Relaxed structures: LaRhAuGa2

In LaRhAuGa2, every Rh atom was replaced by Co, Ru or Ag. Each began in the structure of LaRhAuGa2, and the atoms and the lattice relaxed within its symmetry.

LaRhAuGa2 (P4/nmm), unstable to distortion according to a learned potential, relaxed in r2SCAN (our DFT code) (doubtful: the k-mesh, or the interpolation on it, may be too coarse):
{"group": "P4/nmm", "origin": 2, "cell": {"a": 4.443, "c": 10.102}, "sites": [["Au", "2a", 0.25, 0.75, 0], ["Ga", "2b", 0.25, 0.75, 0.5], ["Ga", "2c", 0.25, 0.25, 0.1435], ["La", "2c", 0.25, 0.25, 0.7484], ["Rh", "2c", 0.25, 0.25, 0.3863]]}

LaRhAuGa2 (P4/nmm), unstable to distortion according to a learned potential, relaxed in PBEsol (VASP):
{"group": "P4/nmm", "origin": 2, "cell": {"a": 4.327, "c": 10.355}, "sites": [["Au", "2a", 0.25, 0.75, 0], ["Ga", "2b", 0.25, 0.75, 0.5], ["Ga", "2c", 0.25, 0.25, 0.142], ["La", "2c", 0.25, 0.25, 0.7426], ["Rh", "2c", 0.25, 0.25, 0.3786]]}

LaRhAuGa2 (P4/nmm), unstable to distortion according to a learned potential, relaxed in rVV10 (our DFT code):
{"group": "P4/nmm", "origin": 2, "cell": {"a": 4.535, "c": 10.137}, "sites": [["Au", "2a", 0.25, 0.75, 0], ["Ga", "2b", 0.25, 0.75, 0.5], ["Ga", "2c", 0.25, 0.25, 0.145], ["La", "2c", 0.25, 0.25, 0.7481], ["Rh", "2c", 0.25, 0.25, 0.3882]]}

LaRhAuGa2 (P4/nmm), unstable to distortion according to a learned potential, relaxed in optPBE-vdW (VASP):
{"group": "P4/nmm", "origin": 2, "cell": {"a": 4.494, "c": 10.175}, "sites": [["Au", "2a", 0.25, 0.75, 0], ["Ga", "2b", 0.25, 0.75, 0.5], ["Ga", "2c", 0.25, 0.25, 0.1441], ["La", "2c", 0.25, 0.25, 0.7473], ["Rh", "2c", 0.25, 0.25, 0.3859]]}

LaRhAuGa2 (P4/nmm), unstable to distortion according to a learned potential, relaxed in r2SCAN+rVV10 (our DFT code) (doubtful: the k-mesh, or the interpolation on it, may be too coarse):
{"group": "P4/nmm", "origin": 2, "cell": {"a": 4.417, "c": 10.09}, "sites": [["Au", "2a", 0.25, 0.75, 0], ["Ga", "2b", 0.25, 0.75, 0.5], ["Ga", "2c", 0.25, 0.25, 0.1432], ["La", "2c", 0.25, 0.25, 0.7481], ["Rh", "2c", 0.25, 0.25, 0.3854]]}

LaRhAuGa2 (P4/nmm), unstable to distortion according to a learned potential, relaxed in HSEsol (our DFT code):
{"group": "P4/nmm", "origin": 2, "cell": {"a": 4.459, "c": 9.774}, "sites": [["Au", "2a", 0.25, 0.75, 0], ["Ga", "2b", 0.25, 0.75, 0.5], ["Ga", "2c", 0.25, 0.25, 0.1475], ["La", "2c", 0.25, 0.25, 0.7513], ["Rh", "2c", 0.25, 0.25, 0.3961]]}

LaRhAuGa2 (P4/nmm), unstable to distortion according to a learned potential, relaxed in HSE06 (our DFT code):
{"group": "P4/nmm", "origin": 2, "cell": {"a": 4.512, "c": 9.834}, "sites": [["Au", "2a", 0.25, 0.75, 0], ["Ga", "2b", 0.25, 0.75, 0.5], ["Ga", "2c", 0.25, 0.25, 0.1481], ["La", "2c", 0.25, 0.25, 0.7514], ["Rh", "2c", 0.25, 0.25, 0.3971]]}

LaCoAuGa2 (P4/nmm), unstable to distortion according to a learned potential, relaxed in PBEsol (VASP):
{"group": "P4/nmm", "origin": 2, "cell": {"a": 4.407, "c": 9.49}, "sites": [["Au", "2a", 0.25, 0.75, 0], ["Co", "2c", 0.25, 0.25, 0.4068], ["Ga", "2b", 0.25, 0.75, 0.5], ["Ga", "2c", 0.25, 0.25, 0.1615], ["La", "2c", 0.25, 0.25, 0.7459]]}

LaCoAuGa2 (P4/nmm), unstable to distortion according to a learned potential, relaxed in rVV10 (our DFT code):
{"group": "P4/nmm", "origin": 2, "cell": {"a": 4.538, "c": 9.603}, "sites": [["Au", "2a", 0.25, 0.75, 0], ["Co", "2c", 0.25, 0.25, 0.4104], ["Ga", "2b", 0.25, 0.75, 0.5], ["Ga", "2c", 0.25, 0.25, 0.1652], ["La", "2c", 0.25, 0.25, 0.7465]]}

LaCoAuGa2 (P4/nmm), unstable to distortion according to a learned potential, relaxed in optPBE-vdW (VASP):
{"group": "P4/nmm", "origin": 2, "cell": {"a": 4.524, "c": 9.557}, "sites": [["Au", "2a", 0.25, 0.75, 0], ["Co", "2c", 0.25, 0.25, 0.4106], ["Ga", "2b", 0.25, 0.75, 0.5], ["Ga", "2c", 0.25, 0.25, 0.1646], ["La", "2c", 0.25, 0.25, 0.7472]]}

LaCoAuGa2 (P4/nmm), unstable to distortion according to a learned potential, relaxed in r2SCAN+rVV10 (our DFT code):
{"group": "P4/nmm", "origin": 2, "cell": {"a": 4.412, "c": 9.596}, "sites": [["Au", "2a", 0.25, 0.75, 0], ["Co", "2c", 0.25, 0.25, 0.4045], ["Ga", "2b", 0.25, 0.75, 0.5], ["Ga", "2c", 0.25, 0.25, 0.1612], ["La", "2c", 0.25, 0.25, 0.7454]]}

LaCoAuGa2 (P4/nmm), unstable to distortion according to a learned potential, relaxed in HSEsol (our DFT code):
{"group": "P4/nmm", "origin": 2, "cell": {"a": 4.415, "c": 9.399}, "sites": [["Au", "2a", 0.25, 0.75, 0], ["Co", "2c", 0.25, 0.25, 0.4134], ["Ga", "2b", 0.25, 0.75, 0.5], ["Ga", "2c", 0.25, 0.25, 0.1657], ["La", "2c", 0.25, 0.25, 0.7462]]}

LaCoAuGa2 (P4/nmm), unstable to distortion according to a learned potential, relaxed in HSE06 (our DFT code):
{"group": "P4/nmm", "origin": 2, "cell": {"a": 4.466, "c": 9.481}, "sites": [["Au", "2a", 0.25, 0.75, 0], ["Co", "2c", 0.25, 0.25, 0.4137], ["Ga", "2b", 0.25, 0.75, 0.5], ["Ga", "2c", 0.25, 0.25, 0.1664], ["La", "2c", 0.25, 0.25, 0.7463]]}

LaRuAuGa2 (P4/nmm), unstable to distortion according to a learned potential, relaxed in PBEsol (VASP):
{"group": "P4/nmm", "origin": 2, "cell": {"a": 4.477, "c": 9.742}, "sites": [["Au", "2a", 0.25, 0.75, 0], ["Ga", "2b", 0.25, 0.75, 0.5], ["Ga", "2c", 0.25, 0.25, 0.1475], ["La", "2c", 0.25, 0.25, 0.7504], ["Ru", "2c", 0.25, 0.25, 0.3971]]}

LaRuAuGa2 (P4/nmm), unstable to distortion according to a learned potential, relaxed in rVV10 (our DFT code):
{"group": "P4/nmm", "origin": 2, "cell": {"a": 4.629, "c": 9.773}, "sites": [["Au", "2a", 0.25, 0.75, 0], ["Ga", "2b", 0.25, 0.75, 0.5], ["Ga", "2c", 0.25, 0.25, 0.1516], ["La", "2c", 0.25, 0.25, 0.7517], ["Ru", "2c", 0.25, 0.25, 0.4028]]}

LaRuAuGa2 (P4/nmm), unstable to distortion according to a learned potential, relaxed in optPBE-vdW (VASP):
{"group": "P4/nmm", "origin": 2, "cell": {"a": 4.601, "c": 9.758}, "sites": [["Au", "2a", 0.25, 0.75, 0], ["Ga", "2b", 0.25, 0.75, 0.5], ["Ga", "2c", 0.25, 0.25, 0.1507], ["La", "2c", 0.25, 0.25, 0.7515], ["Ru", "2c", 0.25, 0.25, 0.4016]]}

LaRuAuGa2 (P4/nmm), unstable to distortion according to a learned potential, relaxed in r2SCAN+rVV10 (our DFT code):
{"group": "P4/nmm", "origin": 2, "cell": {"a": 4.502, "c": 9.754}, "sites": [["Au", "2a", 0.25, 0.75, 0], ["Ga", "2b", 0.25, 0.75, 0.5], ["Ga", "2c", 0.25, 0.25, 0.1496], ["La", "2c", 0.25, 0.25, 0.7516], ["Ru", "2c", 0.25, 0.25, 0.3994]]}

LaRuAuGa2 (P4/nmm), unstable to distortion according to a learned potential, relaxed in HSEsol (our DFT code):
{"group": "P4/nmm", "origin": 2, "cell": {"a": 4.489, "c": 9.657}, "sites": [["Au", "2a", 0.25, 0.75, 0], ["Ga", "2b", 0.25, 0.75, 0.5], ["Ga", "2c", 0.25, 0.25, 0.1537], ["La", "2c", 0.25, 0.25, 0.7514], ["Ru", "2c", 0.25, 0.25, 0.4059]]}

LaRuAuGa2 (P4/nmm), unstable to distortion according to a learned potential, relaxed in HSE06 (our DFT code):
{"group": "P4/nmm", "origin": 2, "cell": {"a": 4.543, "c": 9.71}, "sites": [["Au", "2a", 0.25, 0.75, 0], ["Ga", "2b", 0.25, 0.75, 0.5], ["Ga", "2c", 0.25, 0.25, 0.1551], ["La", "2c", 0.25, 0.25, 0.7515], ["Ru", "2c", 0.25, 0.25, 0.4075]]}

LaAgAuGa2 (P4/nmm), relaxed in rVV10 (our DFT code):
{"group": "P4/nmm", "origin": 2, "cell": {"a": 4.555, "c": 10.609}, "sites": [["Ag", "2c", 0.25, 0.25, 0.3702], ["Au", "2a", 0.25, 0.75, 0], ["Ga", "2b", 0.25, 0.75, 0.5], ["Ga", "2c", 0.25, 0.25, 0.1306], ["La", "2c", 0.25, 0.25, 0.7528]]}

LaAgAuGa2 (P4/nmm), relaxed in optPBE-vdW (VASP):
{"group": "P4/nmm", "origin": 2, "cell": {"a": 4.533, "c": 10.593}, "sites": [["Ag", "2c", 0.25, 0.25, 0.3698], ["Au", "2a", 0.25, 0.75, 0], ["Ga", "2b", 0.25, 0.75, 0.5], ["Ga", "2c", 0.25, 0.25, 0.13], ["La", "2c", 0.25, 0.25, 0.7539]]}

LaAgAuGa2 (P4/nmm), relaxed in r2SCAN+rVV10 (our DFT code) (doubtful: the k-mesh, or the interpolation on it, may be too coarse):
{"group": "P4/nmm", "origin": 2, "cell": {"a": 4.443, "c": 10.498}, "sites": [["Ag", "2c", 0.25, 0.25, 0.3703], ["Au", "2a", 0.25, 0.75, 0], ["Ga", "2b", 0.25, 0.75, 0.5], ["Ga", "2c", 0.25, 0.25, 0.1301], ["La", "2c", 0.25, 0.25, 0.7521]]}

LaAgAuGa2 (P4/nmm), relaxed in HSEsol (our DFT code):
{"group": "P4/nmm", "origin": 2, "cell": {"a": 4.416, "c": 10.516}, "sites": [["Ag", "2c", 0.25, 0.25, 0.3699], ["Au", "2a", 0.25, 0.75, 0], ["Ga", "2b", 0.25, 0.75, 0.5], ["Ga", "2c", 0.25, 0.25, 0.1304], ["La", "2c", 0.25, 0.25, 0.7523]]}

LaAgAuGa2 (P4/nmm), relaxed in HSE06 (our DFT code):
{"group": "P4/nmm", "origin": 2, "cell": {"a": 4.466, "c": 10.639}, "sites": [["Ag", "2c", 0.25, 0.25, 0.369], ["Au", "2a", 0.25, 0.75, 0], ["Ga", "2b", 0.25, 0.75, 0.5], ["Ga", "2c", 0.25, 0.25, 0.1294], ["La", "2c", 0.25, 0.25, 0.7529]]}

LaAgAuGa2 (P4/nmm), held on the lattice of LaRhAuGa2, relaxed in r2SCAN (our DFT code):
{"group": "P4/nmm", "origin": 2, "cell": {"a": 4.443, "c": 10.102}, "sites": [["Ag", "2c", 0.25, 0.25, 0.3733], ["Au", "2a", 0.25, 0.75, 0], ["Ga", "2b", 0.25, 0.75, 0.5], ["Ga", "2c", 0.25, 0.25, 0.1295], ["La", "2c", 0.25, 0.25, 0.7497]]}

LaAgAuGa2 (P4/nmm), held on the lattice of LaRhAuGa2, relaxed in PBEsol (VASP):
{"group": "P4/nmm", "origin": 2, "cell": {"a": 4.327, "c": 10.356}, "sites": [["Ag", "2c", 0.25, 0.25, 0.3706], ["Au", "2a", 0.25, 0.75, 0], ["Ga", "2b", 0.25, 0.75, 0.5], ["Ga", "2c", 0.25, 0.25, 0.1338], ["La", "2c", 0.25, 0.25, 0.7507]]}

LaAgAuGa2 (P4/nmm), held on the lattice of LaRhAuGa2, relaxed in rVV10 (our DFT code):
{"group": "P4/nmm", "origin": 2, "cell": {"a": 4.554, "c": 10.064}, "sites": [["Ag", "2c", 0.25, 0.25, 0.3745], ["Au", "2a", 0.25, 0.75, 0], ["Ga", "2b", 0.25, 0.75, 0.5], ["Ga", "2c", 0.25, 0.25, 0.129], ["La", "2c", 0.25, 0.25, 0.7487]]}

LaAgAuGa2 (P4/nmm), held on the lattice of LaRhAuGa2, relaxed in optPBE-vdW (VASP):
{"group": "P4/nmm", "origin": 2, "cell": {"a": 4.493, "c": 10.179}, "sites": [["Ag", "2c", 0.25, 0.25, 0.3728], ["Au", "2a", 0.25, 0.75, 0], ["Ga", "2b", 0.25, 0.75, 0.5], ["Ga", "2c", 0.25, 0.25, 0.1301], ["La", "2c", 0.25, 0.25, 0.7502]]}

LaAgAuGa2 (P4/nmm), held on the lattice of LaRhAuGa2, relaxed in r2SCAN+rVV10 (our DFT code):
{"group": "P4/nmm", "origin": 2, "cell": {"a": 4.416, "c": 10.093}, "sites": [["Ag", "2c", 0.25, 0.25, 0.3731], ["Au", "2a", 0.25, 0.75, 0], ["Ga", "2b", 0.25, 0.75, 0.5], ["Ga", "2c", 0.25, 0.25, 0.1301], ["La", "2c", 0.25, 0.25, 0.7497]]}

LaAgAuGa2 (P4/nmm), held on the lattice of LaRhAuGa2, relaxed in HSEsol (our DFT code):
{"group": "P4/nmm", "origin": 2, "cell": {"a": 4.458, "c": 9.778}, "sites": [["Ag", "2c", 0.25, 0.25, 0.3758], ["Au", "2a", 0.25, 0.75, 0], ["Ga", "2b", 0.25, 0.75, 0.5], ["Ga", "2c", 0.25, 0.25, 0.1277], ["La", "2c", 0.25, 0.25, 0.7488]]}

LaAgAuGa2 (P4/nmm), held on the lattice of LaRhAuGa2, relaxed in HSE06 (our DFT code):
{"group": "P4/nmm", "origin": 2, "cell": {"a": 4.512, "c": 9.834}, "sites": [["Ag", "2c", 0.25, 0.25, 0.3755], ["Au", "2a", 0.25, 0.75, 0], ["Ga", "2b", 0.25, 0.75, 0.5], ["Ga", "2c", 0.25, 0.25, 0.1266], ["La", "2c", 0.25, 0.25, 0.7486]]}
